Relaxed structures: Cd4ZnSe2Te3

One point defect at a time was put into Cd4ZnSe2Te3: Cd vacancy (site 3 of 4); Cd vacancy (site 4 of 4). The perfect cell has 30 atoms. Its lattice was held, and the atoms relaxed.

Cd4ZnSe2Te3 (Imm2), relaxed in r2SCAN:
{"group": "Imm2", "cell": {"a": 4.455, "b": 4.456, "c": 31.473}, "sites": [["Cd", "2a", 0, 0, 0.0016], ["Cd", "2a", 0, 0, 0.4076], ["Cd", "2a", 0, 0, 0.5955], ["Cd", "2a", 0, 0, 0.7985], ["Se", "2b", 0, 0.5, 0.5484], ["Se", "2b", 0, 0.5, 0.9547], ["Te", "2b", 0, 0.5, 0.1503], ["Te", "2b", 0, 0.5, 0.3531], ["Te", "2b", 0, 0.5, 0.7435], ["Zn", "2a", 0, 0, 0.1968]]}

A neutral Cd vacancy (site 3 of 4) in Cd4ZnSe2Te3 (Imm2), 30-atom cell, relaxed in r2SCAN:
29
Lattice="-4.4553 4.4558 0 8.9105 4.4558 0 2.2276 -2.2279 -15.7365" pbc="T T T"
Cd 2.221 2.237 -15.72
Cd 6.683 2.228 -15.722
Cd 6.69 6.675 -15.72
Se 0 2.228 -14.206
Se 4.45 2.229 -14.21
Se 8.915 2.227 -14.21
Cd 0.012 -0.001 -12.717
Cd 4.444 0.001 -12.717
Cd 4.455 4.456 -12.703
Te 2.212 4.459 -10.967
Te 6.699 4.452 -10.967
Te 2.228 0 -10.943
Zn 2.275 2.239 -9.457
Zn 6.636 6.673 -9.457
Zn 6.683 2.228 -9.437
Te 0 2.228 -8.011
Te 4.466 2.407 -7.972
Te 4.444 6.504 -7.972
Cd 8.809 4.36 -6.3
Cd 0.101 4.552 -6.3
Te 6.431 4.439 -4.779
Te 2.48 4.473 -4.779
Te -2.228 4.456 -4.646
Cd 2.22 2.329 -2.982
Cd 6.69 6.583 -2.982
Cd 2.228 6.684 -3.028
Se 0 2.228 -1.465
Se 4.461 2.226 -1.471
Se 4.45 6.685 -1.471

A neutral Cd vacancy (site 3 of 4) in Cd4ZnSe2Te3 (Imm2), 30-atom cell, relaxed in PBEsol:
29
Lattice="-4.4157 4.4166 0 8.8316 4.4168 0 2.2078 -2.2083 -15.5846" pbc="T T T"
Cd -2.201 2.2 -15.581
Cd 2.201 2.216 -15.581
Cd 6.624 2.208 -15.578
Se 0 2.208 -14.067
Se 4.409 2.208 -14.069
Se 8.838 2.209 -14.069
Cd 0.015 0.001 -12.579
Cd 4.401 -0.001 -12.579
Cd 4.416 4.417 -12.562
Te 2.208 0 -10.808
Te 2.19 4.427 -10.835
Te 6.642 4.407 -10.835
Zn 2.269 2.223 -9.333
Zn 6.624 2.208 -9.298
Zn 6.562 6.61 -9.333
Te 0 2.208 -7.923
Te 4.43 2.442 -7.833
Te 4.402 6.392 -7.833
Cd 8.724 4.318 -6.245
Cd 0.108 4.516 -6.245
Te 2.513 4.436 -4.796
Te 6.318 4.398 -4.796
Te -2.208 4.417 -4.619
Cd 2.207 2.322 -2.985
Cd 6.625 6.512 -2.985
Cd 2.208 6.625 -3.048
Se 0 2.208 -1.481
Se 4.428 2.208 -1.483
Se 4.403 6.625 -1.483

A neutral Cd vacancy (site 4 of 4) in Cd4ZnSe2Te3 (Imm2), 30-atom cell, spin-polarized, relaxed in r2SCAN:
29
Lattice="-4.4553 4.4558 0 8.9105 4.4558 0 2.2276 -2.2279 -15.7365" pbc="T T T"
Cd 2.34 2.208 -15.59
Cd 11.026 2.248 -15.59
Cd 6.683 2.228 -15.52
Se 0 2.228 -14.233
Se 8.889 2.132 -14.071
Se 4.477 2.324 -14.071
Cd 4.557 0.036 -12.823
Cd 8.809 4.42 -12.823
Te 2.228 0 -11.072
Te 2.443 4.456 -11.095
Te 6.468 4.456 -11.095
Zn 2.268 2.248 -9.632
Zn 6.683 2.228 -9.649
Zn 6.642 6.664 -9.632
Te 0 2.228 -8.161
Te 4.472 2.194 -8.101
Te 4.438 6.718 -8.101
Cd 4.455 4.456 -6.377
Cd -0.004 0.034 -6.349
Cd 0.004 4.422 -6.349
Te 2.236 4.442 -4.631
Te -2.228 4.456 -4.633
Te 6.675 4.469 -4.631
Cd 2.228 6.684 -2.857
Cd 2.254 2.218 -2.841
Cd 6.656 6.693 -2.841
Se 0 2.228 -1.409
Se 4.469 2.228 -1.374
Se 4.442 6.683 -1.374

A neutral Cd vacancy (site 4 of 4) in Cd4ZnSe2Te3 (Imm2), 30-atom cell, spin-polarized, relaxed in PBEsol:
29
Lattice="-4.4157 4.4166 0 8.8316 4.4168 0 2.2078 -2.2083 -15.5846" pbc="T T T"
Cd 2.324 2.188 -15.422
Cd 6.624 2.208 -15.353
Cd 10.923 2.229 -15.422
Se 0 2.208 -14.079
Se 8.808 2.086 -13.896
Se 4.439 2.331 -13.896
Cd 4.525 0.039 -12.671
Cd 8.723 4.378 -12.671
Te 2.208 0 -10.956
Te 2.474 4.421 -11.039
Te 6.357 4.413 -11.039
Zn 6.624 2.208 -9.595
Zn 2.243 2.259 -9.553
Zn 6.589 6.574 -9.553
Te 0 2.208 -8.085
Te 4.437 2.177 -8.037
Te 4.395 6.657 -8.037
Cd -0.004 0.029 -6.296
Cd 0.004 4.388 -6.296
Cd 4.416 4.417 -6.328
Te -2.208 4.417 -4.591
Te 2.217 4.404 -4.59
Te 6.615 4.429 -4.59
Cd 2.233 2.2 -2.815
Cd 2.208 6.625 -2.83
Cd 6.598 6.634 -2.815
Se 0 2.208 -1.385
Se 4.429 2.211 -1.351
Se 4.403 6.623 -1.351
